Relaxed structures: HfSiO4

In HfSiO4, every O atom was replaced by S or Se. Each began in the structure of HfSiO4, and the atoms and the lattice relaxed within its symmetry.

HfSiS4 (I41/amd), relaxed in PBEsol (VASP):
{"group": "I4_1/amd", "origin": 2, "cell": {"a": 8.161, "c": 7.344}, "sites": [["Hf", "4b", 0, 0.25, 0.375], ["S", "16h", 0, 0.0669, 0.6699], ["Si", "4a", 0, 0.25, 0.875]]}

HfSiSe4 (I41/amd), unstable to distortion according to a learned potential, relaxed in r2SCAN (VASP):
{"group": "I4_1/amd", "origin": 2, "cell": {"a": 8.654, "c": 7.836}, "sites": [["Hf", "4b", 0, 0.25, 0.375], ["Se", "16h", 0, 0.0666, 0.6689], ["Si", "4a", 0, 0.25, 0.875]]}

HfSiSe4 (I41/amd), unstable to distortion according to a learned potential, relaxed in PBEsol (VASP):
{"group": "I4_1/amd", "origin": 2, "cell": {"a": 8.583, "c": 7.833}, "sites": [["Hf", "4b", 0, 0.25, 0.375], ["Se", "16h", 0, 0.0658, 0.6662], ["Si", "4a", 0, 0.25, 0.875]]}
